Relaxed structures: Mg2MnCl6

In Mg2MnCl6, the spins of the Mn atoms were started parallel, alternating in sign from one plane of Mn to the next, or absent. Indices refer to the conventional cell of the ordered crystal (C2/m). On the hexagonal axes of the simpler crystal in which Mg and Mn aren't told apart, (010) is of the type {11-20}. The atoms, the lattice and the sizes of the moments relaxed in each state.

Mg2MnCl6 (C2/m), spins ferromagnetic, relaxed in r2SCAN+rVV10 (VASP):
{"group": "C2/m", "cell": {"a": 13.2, "b": 3.628, "c": 8.554, "beta": 104.25}, "sites": [["Cl", "4i", 0.0333, 0, 0.3041], ["Cl", "4i", 0.1367, 0.5, 0.0345], ["Cl", "4i", 0.1996, 0.5, 0.6342], ["Mg", "4i", 0.1669, 0.5, 0.3344], ["Mn", "2a", 0, 0, 0]]}

Mg2MnCl6 (C2/m), spins ferromagnetic, relaxed in rev-vdW-DF2 (VASP):
{"group": "C2/m", "cell": {"a": 13.187, "b": 3.639, "c": 8.561, "beta": 104.05}, "sites": [["Cl", "4i", 0.0324, 0, 0.3034], ["Cl", "4i", 0.1364, 0.5, 0.0331], ["Cl", "4i", 0.199, 0.5, 0.6348], ["Mg", "4i", 0.1667, 0.5, 0.3338], ["Mn", "2a", 0, 0, 0]]}

Mg2MnCl6 (C2/m), spins alternating (001) planes, relaxed in r2SCAN+rVV10 (VASP):
{"group": "C2/m", "cell": {"a": 13.197, "b": 3.628, "c": 8.554, "beta": 104.25}, "sites": [["Cl", "4i", 0.0333, 0, 0.3041], ["Cl", "4i", 0.1367, 0.5, 0.0346], ["Cl", "4i", 0.1996, 0.5, 0.6342], ["Mg", "4i", 0.1668, 0.5, 0.3344], ["Mn", "2a", 0, 0, 0]]}

Mg2MnCl6 (C2/m), spins alternating (001) planes, relaxed in rev-vdW-DF2 (VASP):
{"group": "C2/m", "cell": {"a": 13.191, "b": 3.639, "c": 8.559, "beta": 104.05}, "sites": [["Cl", "4i", 0.0324, 0, 0.3035], ["Cl", "4i", 0.1363, 0.5, 0.033], ["Cl", "4i", 0.199, 0.5, 0.6348], ["Mg", "4i", 0.1667, 0.5, 0.3338], ["Mn", "2a", 0, 0, 0]]}

Mg2MnCl6 (C2/m), spins alternating (010) planes, relaxed in r2SCAN+rVV10 (VASP):
{"group": "C2/m", "cell": {"a": 13.186, "b": 3.627, "c": 8.557, "beta": 104.26}, "sites": [["Cl", "4i", 0.0332, 0, 0.304], ["Cl", "4i", 0.1368, 0.5, 0.0347], ["Cl", "4i", 0.1994, 0.5, 0.634], ["Mg", "4i", 0.1669, 0.5, 0.3344], ["Mn", "2a", 0, 0, 0]]}

Mg2MnCl6 (C2/m), spins alternating (010) planes, relaxed in rev-vdW-DF2 (VASP):
{"group": "C2/m", "cell": {"a": 13.184, "b": 3.639, "c": 8.56, "beta": 104.04}, "sites": [["Cl", "4i", 0.0324, 0, 0.3034], ["Cl", "4i", 0.1364, 0.5, 0.033], ["Cl", "4i", 0.1989, 0.5, 0.6347], ["Mg", "4i", 0.1667, 0.5, 0.3337], ["Mn", "2a", 0, 0, 0]]}

Mg2MnCl6 (started in C2/m), spins alternating (110) planes, relaxed in r2SCAN+rVV10 (VASP):
{"group": "P-1", "cell": {"a": 3.625, "b": 6.847, "c": 8.551, "alpha": 103.74, "beta": 90.05, "gamma": 105.3}, "sites": [["Cl", "2i", 0.0338, 0.0669, 0.304], ["Cl", "2i", 0.3002, 0.6011, 0.3659], ["Cl", "2i", 0.3636, 0.7265, 0.9656], ["Mg", "2i", 0.333, 0.666, 0.6658], ["Mn", "1a", 0, 0, 0]]}

Mg2MnCl6 (started in C2/m), spins alternating (110) planes, relaxed in rev-vdW-DF2 (VASP):
{"group": "P-1", "cell": {"a": 3.635, "b": 6.841, "c": 8.555, "alpha": 103.54, "beta": 90.01, "gamma": 105.4}, "sites": [["Cl", "2i", 0.0325, 0.0647, 0.303], ["Cl", "2i", 0.3011, 0.6024, 0.3653], ["Cl", "2i", 0.3637, 0.7271, 0.9672], ["Mg", "2i", 0.3331, 0.6663, 0.6665], ["Mn", "1a", 0, 0, 0]]}

Mg2MnCl6 (C2/m), no spin, relaxed in r2SCAN+rVV10 (VASP):
{"group": "C2/m", "cell": {"a": 13.037, "b": 3.519, "c": 8.418, "beta": 105.39}, "sites": [["Cl", "4i", 0.028, 0, 0.2904], ["Cl", "4i", 0.125, 0.5, 0.0251], ["Cl", "4i", 0.1981, 0.5, 0.6361], ["Mg", "4i", 0.1646, 0.5, 0.3298], ["Mn", "2a", 0, 0, 0]]}

Mg2MnCl6 (C2/m), no spin, relaxed in rev-vdW-DF2 (VASP):
{"group": "C2/m", "cell": {"a": 13.057, "b": 3.516, "c": 8.421, "beta": 105.15}, "sites": [["Cl", "4i", 0.0272, 0, 0.2891], ["Cl", "4i", 0.1243, 0.5, 0.0233], ["Cl", "4i", 0.1975, 0.5, 0.6369], ["Mg", "4i", 0.1644, 0.5, 0.3294], ["Mn", "2a", 0, 0, 0]]}
